Computed properties of MgY2Li (P4mm)

MgY2Li was modelled from MgY2Ag (P4mm) by replacing Ag by Li.

Method
The geometry is from r2SCAN (our DFT code, 500 eV cutoff) under symmetry constraints. Values from PBEsol (our DFT code) follow a separate relaxation.

Computing times, on virtual CPUs of a shared AMD EPYC server
Method | k-points | One run
r2SCAN (our DFT code) | 10×10×5 | 45 s on 1 CPU
PBEsol (our DFT code) | 10×10×5 | 27 s on 1 CPU
LAK (VASP) | 10×10×5 | not given
HSE06 (our DFT code) | 8×8×4 | 80 s on 2 CPUs
One run is the wall time to compute the 4-atom cell from scratch, at fixed geometry with those k-points, plus any analysis of its bands, orbitals and charges, which differs between methods.

The plasma energy is the unscreened one, from the bands' slopes on the Fermi surface, which was sampled on a fine grid of its own, and not on the k-mesh. It is not the plasmon's energy, which is shifted by transitions between bands. Among metals that have been measured, Drude fits to optical data mostly come within 10% of such values for simple and noble metals. They are up to about 40% lower for transition metals and their compounds, and lower still for strongly correlated ones. The mean over directions is a root mean square. The resistivity is only the part that phonons cause in a perfect, ordered crystal, by the Boltzmann equation with harmonic phonons and no thermal expansion. In tests, half of 74 compounds measured 1.1 to 2 times r2SCAN's value, or 1.2 to 2.1 times PBEsol's, in part from their defects. A quarter measured more, carbides often several times as much, and a few about a third less than was computed. With a mean free path under about 3 nm a real metal's resistivity begins to saturate. That is left out, and may be why PBEsol puts titanium's and vanadium's about 25% high. Vanadium's is 60% high in r2SCAN, which makes its coupling too strong. The mean over directions is the inverse of the mean conductivity, and is near a polycrystal's value.

Structure
The crystal is tetragonal (P4mm). Its primitive cell in POSCAR format:
MgY2Li
1.0
3.7779 0 0
0 3.7779 0
0 0 7.6436
Mg Y Li
1 2 1
Direct
0 0 0.5639
0 0 0.0133
0.5 0.5 0.3081
0.5 0.5 0.7558

Stability
At 0 K, r2SCAN finds no imaginary vibration in a supercell of 128 atoms.

Properties
Property | Method and value
Formation energy (eV/atom) | r2SCAN gives 0.019, PBEsol gives 0.018
Volume per atom (Å³) | r2SCAN gives 27.27, PBEsol gives 25.92
Resistivity from phonons at 300 K (mean over directions), in μΩ cm | PBEsol gives 98
Drude plasma energy (mean over directions), in eV | r2SCAN gives 2.99, PBEsol gives 3.14

It has no band gap in r2SCAN, and the states at the Fermi level are mainly Y d. It has none in HSE06 either. Local-orbital PBEsol in the program CP2K has no result, as it failed a test of convergence.